Relaxed structures: Fe3Ga

In Fe3Ga, one Fe atom in 24 was replaced by Cr, Mn or Co. All runs used one cell of 32 atoms, in which the atoms and the lattice relaxed.

Fe3Ga (Pm-3n), spin-polarized, relaxed in r2SCAN:
{"group": "Pm-3n", "cell": {"a": 4.62}, "sites": [["Fe", "6d", 0, 0.25, 0.5], ["Ga", "2a", 0, 0, 0]]}

Fe3Ga (Pm-3n), spin-polarized, relaxed in r2SCAN+rVV10:
{"group": "Pm-3n", "cell": {"a": 4.603}, "sites": [["Fe", "6d", 0, 0.25, 0.5], ["Ga", "2a", 0, 0, 0]]}

Cr substituting for Fe in Fe3Ga (Pm-3n), 1 in 24, spin-polarized, relaxed in r2SCAN (doubtful):
{"group": "I-4m2", "cell": {"a": 9.265, "c": 9.235}, "sites": [["Cr", "2d", 0, 0.5, 0.75], ["Fe", "2a", 0, 0, 0], ["Fe", "2b", 0, 0, 0.5], ["Fe", "2c", 0, 0.5, 0.25], ["Fe", "4e", 0, 0, 0.2506], ["Fe", "4f", 0, 0.5, 0.0002], ["Fe", "16j", 0.125, 0.2509, 0.1252], ["Fe", "16j", 0.1254, 0.2494, 0.6246], ["Ga", "8i", 0, 0.245, 0.8772], ["Ga", "8i", 0, 0.2502, 0.3753]]}

Cr substituting for Fe in Fe3Ga (Pm-3n), 1 in 24, spin-polarized, relaxed in PBEsol (doubtful):
{"group": "I-4m2", "cell": {"a": 9.071, "c": 9.01}, "sites": [["Cr", "2d", 0, 0.5, 0.75], ["Fe", "2a", 0, 0, 0], ["Fe", "2b", 0, 0, 0.5], ["Fe", "2c", 0, 0.5, 0.25], ["Fe", "4e", 0, 0, 0.2505], ["Fe", "4f", 0, 0.5, 0.5054], ["Fe", "16j", 0.125, 0.251, 0.6262], ["Fe", "16j", 0.1252, 0.2512, 0.1258], ["Ga", "8i", 0, 0.2454, 0.8769], ["Ga", "8i", 0, 0.25, 0.376]]}

Cr substituting for Fe in Fe3Ga (Pm-3n), 1 in 24, spin-polarized, relaxed in r2SCAN+rVV10 (doubtful):
{"group": "I-4m2", "cell": {"a": 9.229, "c": 9.2}, "sites": [["Cr", "2d", 0, 0.5, 0.75], ["Fe", "2a", 0, 0, 0], ["Fe", "2b", 0, 0, 0.5], ["Fe", "2c", 0, 0.5, 0.25], ["Fe", "4e", 0, 0, 0.2506], ["Fe", "4f", 0, 0.5, 0.5001], ["Fe", "16j", 0.125, 0.2509, 0.1252], ["Fe", "16j", 0.1254, 0.2495, 0.6246], ["Ga", "8i", 0, 0.2451, 0.8772], ["Ga", "8i", 0, 0.2502, 0.3753]]}

Mn substituting for Fe in Fe3Ga (Pm-3n), 1 in 24, spin-polarized, relaxed in r2SCAN:
{"group": "I-4m2", "cell": {"a": 9.252, "c": 9.274}, "sites": [["Fe", "2a", 0, 0, 0], ["Fe", "2b", 0, 0, 0.5], ["Fe", "2c", 0, 0.5, 0.25], ["Fe", "4e", 0, 0, 0.2498], ["Fe", "4f", 0, 0.5, 0.0037], ["Fe", "16j", 0.1249, 0.2484, 0.6236], ["Fe", "16j", 0.125, 0.2497, 0.1249], ["Ga", "8i", 0, 0.2499, 0.8747], ["Ga", "8i", 0, 0.25, 0.3741], ["Mn", "2d", 0, 0.5, 0.75]]}

Mn substituting for Fe in Fe3Ga (Pm-3n), 1 in 24, spin-polarized, relaxed in PBEsol:
{"group": "I-4m2", "cell": {"a": 9.059, "c": 9.06}, "sites": [["Fe", "2a", 0, 0, 0], ["Fe", "2b", 0, 0, 0.5], ["Fe", "2c", 0, 0.5, 0.25], ["Fe", "4e", 0, 0, 0.2501], ["Fe", "4f", 0, 0.5, 0.5], ["Fe", "16j", 0.1249, 0.2503, 0.6245], ["Fe", "16j", 0.125, 0.25, 0.1252], ["Ga", "8i", 0, 0.2495, 0.875], ["Ga", "8i", 0, 0.2499, 0.3749], ["Mn", "2d", 0, 0.5, 0.75]]}

Mn substituting for Fe in Fe3Ga (Pm-3n), 1 in 24, spin-polarized, relaxed in r2SCAN+rVV10:
{"group": "I-4m2", "cell": {"a": 9.215, "c": 9.236}, "sites": [["Fe", "2a", 0, 0, 0], ["Fe", "2b", 0, 0, 0.5], ["Fe", "2c", 0, 0.5, 0.25], ["Fe", "4e", 0, 0, 0.2497], ["Fe", "4f", 0, 0.5, 0.0035], ["Fe", "16j", 0.1249, 0.2486, 0.6238], ["Fe", "16j", 0.125, 0.2497, 0.1249], ["Ga", "8i", 0, 0.2499, 0.8747], ["Ga", "8i", 0, 0.2499, 0.3742], ["Mn", "2d", 0, 0.5, 0.75]]}

Co substituting for Fe in Fe3Ga (Pm-3n), 1 in 24, spin-polarized, relaxed in r2SCAN:
{"group": "I-4m2", "cell": {"a": 9.233, "c": 9.228}, "sites": [["Co", "2d", 0, 0.5, 0.75], ["Fe", "2a", 0, 0, 0], ["Fe", "2b", 0, 0, 0.5], ["Fe", "2c", 0, 0.5, 0.25], ["Fe", "4e", 0, 0, 0.2503], ["Fe", "4f", 0, 0.5, 0.5015], ["Fe", "16j", 0.125, 0.25, 0.1246], ["Fe", "16j", 0.1251, 0.2499, 0.6244], ["Ga", "8i", 0, 0.2504, 0.3746], ["Ga", "8i", 0, 0.2506, 0.8743]]}

Co substituting for Fe in Fe3Ga (Pm-3n), 1 in 24, spin-polarized, relaxed in PBEsol:
{"group": "I-4m2", "cell": {"a": 9.055, "c": 9.051}, "sites": [["Co", "2d", 0, 0.5, 0.75], ["Fe", "2a", 0, 0, 0], ["Fe", "2b", 0, 0, 0.5], ["Fe", "2c", 0, 0.5, 0.25], ["Fe", "4e", 0, 0, 0.2496], ["Fe", "4f", 0, 0.5, 0.5004], ["Fe", "16j", 0.125, 0.2498, 0.1243], ["Fe", "16j", 0.125, 0.2495, 0.6246], ["Ga", "8i", 0, 0.2502, 0.3744], ["Ga", "8i", 0, 0.2504, 0.8743]]}

Co substituting for Fe in Fe3Ga (Pm-3n), 1 in 24, spin-polarized, relaxed in r2SCAN+rVV10:
{"group": "I-4m2", "cell": {"a": 9.199, "c": 9.194}, "sites": [["Co", "2d", 0, 0.5, 0.75], ["Fe", "2a", 0, 0, 0], ["Fe", "2b", 0, 0, 0.5], ["Fe", "2c", 0, 0.5, 0.25], ["Fe", "4e", 0, 0, 0.2502], ["Fe", "4f", 0, 0.5, 0.5015], ["Fe", "16j", 0.125, 0.25, 0.1246], ["Fe", "16j", 0.1251, 0.2499, 0.6244], ["Ga", "8i", 0, 0.2503, 0.3746], ["Ga", "8i", 0, 0.2506, 0.8744]]}
